Relaxed structures: PdCoSi4

Biaxial strain was applied to PdCoSi4 in the (001) plane. Positive strain is tensile. The atoms and the rest of the lattice relaxed, so that the only stress is the imposed one.

PdCoSi4 (P4/mmm), relaxed in PBE (GPAW):
{"group": "P4/mmm", "cell": {"a": 3.825, "c": 5.946}, "sites": [["Co", "1a", 0, 0, 0], ["Pd", "1d", 0.5, 0.5, 0.5], ["Si", "4i", 0, 0.5, 0.2255]]}

PdCoSi4 (P4/mmm), relaxed in r2SCAN (VASP):
{"group": "P4/mmm", "cell": {"a": 3.783, "c": 5.878}, "sites": [["Co", "1a", 0, 0, 0], ["Pd", "1d", 0.5, 0.5, 0.5], ["Si", "4i", 0, 0.5, 0.2251]]}

PdCoSi4 (P4/mmm), +0.75% biaxial strain in the (001) plane, relaxed in PBEsol (VASP):
{"group": "P4/mmm", "cell": {"a": 3.814, "c": 5.788}, "sites": [["Co", "1a", 0, 0, 0], ["Pd", "1d", 0.5, 0.5, 0.5], ["Si", "4i", 0, 0.5, 0.2268]]}

PdCoSi4 (P4/mmm), +1.5% biaxial strain in the (001) plane, relaxed in PBEsol (VASP):
{"group": "P4/mmm", "cell": {"a": 3.842, "c": 5.728}, "sites": [["Co", "1a", 0, 0, 0], ["Pd", "1d", 0.5, 0.5, 0.5], ["Si", "4i", 0, 0.5, 0.2275]]}

PdCoSi4 (P4/mmm), +2.25% biaxial strain in the (001) plane, relaxed in PBEsol (VASP):
{"group": "P4/mmm", "cell": {"a": 3.871, "c": 5.671}, "sites": [["Co", "1a", 0, 0, 0], ["Pd", "1d", 0.5, 0.5, 0.5], ["Si", "4i", 0, 0.5, 0.2281]]}

PdCoSi4 (P4/mmm), +2.25% biaxial strain in the (001) plane, relaxed in PBE (GPAW):
{"group": "P4/mmm", "cell": {"a": 3.911, "c": 5.757}, "sites": [["Co", "1a", 0, 0, 0], ["Pd", "1d", 0.5, 0.5, 0.5], ["Si", "4i", 0, 0.5, 0.2273]]}

PdCoSi4 (P4/mmm), +2.25% biaxial strain in the (001) plane, relaxed in r2SCAN (VASP):
{"group": "P4/mmm", "cell": {"a": 3.867, "c": 5.698}, "sites": [["Co", "1a", 0, 0, 0], ["Pd", "1d", 0.5, 0.5, 0.5], ["Si", "4i", 0, 0.5, 0.227]]}

PdCoSi4 (P4/mmm), +2.25% biaxial strain in the (001) plane, other dimensions held, relaxed in PBEsol (VASP):
{"group": "P4/mmm", "cell": {"a": 3.871, "c": 5.853}, "sites": [["Co", "1a", 0, 0, 0], ["Pd", "1d", 0.5, 0.5, 0.5], ["Si", "4i", 0, 0.5, 0.2265]]}
